Relaxed structures: Sc4Hf3ZrN8

One point defect at a time was put into Sc4Hf3ZrN8: Sc vacancy (site 2 of 2); Hf vacancy; Zr-on-Hf antisite. The perfect cell has 32 atoms. Its lattice was held, and the atoms relaxed.

Sc4Hf3ZrN8 (R-3m), relaxed in r2SCAN:
{"group": "R-3m", "cell": {"a": 6.388, "c": 15.658}, "sites": [["Hf", "9d", 0, 0.5, 0.5], ["N", "6c", 0, 0, 0.2483], ["N", "18h", 0.0032, 0.5016, 0.751], ["Sc", "3a", 0, 0, 0], ["Sc", "9e", 0, 0.5, 0], ["Zr", "3b", 0, 0, 0.5]]}

Sc4Hf3ZrN8 (R-3m), relaxed in PBEsol:
{"group": "R-3m", "cell": {"a": 6.346, "c": 15.555}, "sites": [["Hf", "9d", 0, 0.5, 0.5], ["N", "6c", 0, 0, 0.2487], ["N", "18h", 0.0027, 0.5013, 0.7507], ["Sc", "3a", 0, 0, 0], ["Sc", "9e", 0, 0.5, 0], ["Zr", "3b", 0, 0, 0.5]]}

A neutral Sc vacancy (site 2 of 2) in Sc4Hf3ZrN8 (R-3m), 32-atom cell, relaxed in r2SCAN:
{"group": "C2/m", "cell": {"a": 11.064, "b": 6.388, "c": 11.071, "beta": 109.46}, "sites": [["Hf", "4i", 0.2492, 0, 0.2476], ["Hf", "8j", 0.0006, 0.2459, 0.2557], ["N", "4i", 0.1224, 0, 0.8716], ["N", "4i", 0.123, 0.5, 0.8734], ["N", "4i", 0.1237, 0.5, 0.3754], ["N", "4i", 0.1282, 0, 0.3646], ["N", "8j", 0.1241, 0.2504, 0.1259], ["N", "8j", 0.1308, 0.2624, 0.6347], ["Sc", "2a", 0, 0, 0], ["Sc", "2b", 0, 0.5, 0], ["Sc", "2d", 0, 0.5, 0.5], ["Sc", "4e", 0.25, 0.25, 0], ["Sc", "4f", 0.25, 0.25, 0.5], ["Zr", "4i", 0.2453, 0, 0.7444]]}

A neutral Sc vacancy (site 2 of 2) in Sc4Hf3ZrN8 (R-3m), 32-atom cell, relaxed in PBEsol:
{"group": "C2/m", "cell": {"a": 10.992, "b": 6.346, "c": 10.998, "beta": 109.46}, "sites": [["Hf", "4i", 0.2492, 0, 0.2476], ["Hf", "8j", 0.0006, 0.2461, 0.2555], ["N", "4i", 0.1228, 0, 0.8723], ["N", "4i", 0.1232, 0.5, 0.8738], ["N", "4i", 0.124, 0.5, 0.3757], ["N", "4i", 0.1282, 0, 0.3659], ["N", "8j", 0.1241, 0.2506, 0.1256], ["N", "8j", 0.1304, 0.2614, 0.6335], ["Sc", "2a", 0, 0, 0], ["Sc", "2b", 0, 0.5, 0], ["Sc", "2d", 0, 0.5, 0.5], ["Sc", "4e", 0.25, 0.25, 0], ["Sc", "4f", 0.25, 0.25, 0.5], ["Zr", "4i", 0.2456, 0, 0.7446]]}

A neutral Hf vacancy in Sc4Hf3ZrN8 (R-3m), 32-atom cell, relaxed in r2SCAN:
{"group": "C2/m", "cell": {"a": 11.064, "b": 6.388, "c": 11.071, "beta": 109.46}, "sites": [["Hf", "2a", 0, 0, 0], ["Hf", "4e", 0.25, 0.25, 0], ["Hf", "4f", 0.25, 0.25, 0.5], ["N", "4i", 0.126, 0, 0.8804], ["N", "4i", 0.1264, 0.5, 0.8747], ["N", "4i", 0.1274, 0, 0.3787], ["N", "4i", 0.133, 0.5, 0.3713], ["N", "8j", 0.1237, 0.2462, 0.1206], ["N", "8j", 0.1322, 0.2366, 0.6297], ["Sc", "4i", 0.2433, 0.5, 0.7422], ["Sc", "4i", 0.2499, 0.5, 0.2509], ["Sc", "8j", 0.0002, 0.2572, 0.2585], ["Zr", "2b", 0, 0.5, 0], ["Zr", "2c", 0, 0, 0.5]]}

A neutral Hf vacancy in Sc4Hf3ZrN8 (R-3m), 32-atom cell, relaxed in PBEsol:
{"group": "C2/m", "cell": {"a": 10.992, "b": 6.346, "c": 10.998, "beta": 109.46}, "sites": [["Hf", "2a", 0, 0, 0], ["Hf", "4e", 0.25, 0.25, 0], ["Hf", "4f", 0.25, 0.25, 0.5], ["N", "4i", 0.1256, 0, 0.8794], ["N", "4i", 0.1261, 0.5, 0.8744], ["N", "4i", 0.1271, 0, 0.3781], ["N", "4i", 0.1325, 0.5, 0.3714], ["N", "8j", 0.1238, 0.2466, 0.1214], ["N", "8j", 0.1317, 0.2373, 0.6295], ["Sc", "4i", 0.2437, 0.5, 0.7426], ["Sc", "4i", 0.2499, 0.5, 0.2507], ["Sc", "8j", 0.0003, 0.2567, 0.2579], ["Zr", "2b", 0, 0.5, 0], ["Zr", "2c", 0, 0, 0.5]]}

A neutral Zr-on-Hf antisite in Sc4Hf3ZrN8 (R-3m), 32-atom cell, relaxed in r2SCAN:
{"group": "C2/m", "cell": {"a": 11.064, "b": 6.388, "c": 11.071, "beta": 109.46}, "sites": [["Hf", "2a", 0, 0, 0], ["Hf", "4e", 0.25, 0.25, 0], ["Hf", "4f", 0.25, 0.25, 0.5], ["N", "4i", 0.1258, 0, 0.878], ["N", "4i", 0.1271, 0.5, 0.8765], ["N", "4i", 0.1271, 0, 0.3766], ["N", "4i", 0.1271, 0.5, 0.3761], ["N", "8j", 0.125, 0.2473, 0.123], ["N", "8j", 0.1268, 0.2496, 0.6251], ["Sc", "4i", 0.2498, 0.5, 0.7499], ["Sc", "4i", 0.2499, 0, 0.7496], ["Sc", "8j", 0.0001, 0.2503, 0.7499], ["Zr", "2b", 0, 0.5, 0], ["Zr", "2c", 0, 0, 0.5], ["Zr", "2d", 0, 0.5, 0.5]]}

A neutral Zr-on-Hf antisite in Sc4Hf3ZrN8 (R-3m), 32-atom cell, relaxed in PBEsol:
{"group": "C2/m", "cell": {"a": 10.992, "b": 6.346, "c": 10.998, "beta": 109.46}, "sites": [["Hf", "2a", 0, 0, 0], ["Hf", "4e", 0.25, 0.25, 0], ["Hf", "4f", 0.25, 0.25, 0.5], ["N", "4i", 0.1256, 0, 0.8773], ["N", "4i", 0.1267, 0.5, 0.876], ["N", "4i", 0.1267, 0, 0.3761], ["N", "4i", 0.1267, 0.5, 0.3757], ["N", "8j", 0.1251, 0.2477, 0.1236], ["N", "8j", 0.1266, 0.2497, 0.6253], ["Sc", "4i", 0.2499, 0.5, 0.7499], ["Sc", "4i", 0.2499, 0, 0.7498], ["Sc", "8j", 0.0001, 0.2502, 0.7499], ["Zr", "2b", 0, 0.5, 0], ["Zr", "2c", 0, 0, 0.5], ["Zr", "2d", 0, 0.5, 0.5]]}
